Relaxed structures: InGaN2

The amount of Eu in strained InGaN2 was varied, by putting it in place of one In atom in cells of 40 and 16 atoms. In each cell the atoms and the lattice normal to the strained plane relaxed.

Eu substituting for In in InGaN2 (P-4m2), under -0.5% of biaxial strain in the (001) plane (on the ordered crystal's own axes), 25% Eu, spin-polarized, relaxed in PBEsol:
{"group": "I-4m2", "cell": {"a": 6.64, "c": 9.856}, "sites": [["Eu", "2c", 0, 0.5, 0.25], ["Ga", "8g", 0.2485, 0.2485, 0.5], ["In", "2d", 0, 0.5, 0.75], ["In", "4e", 0, 0, 0.2517], ["N", "8i", 0, 0.2429, 0.3943], ["N", "8i", 0, 0.2495, 0.8893]]}
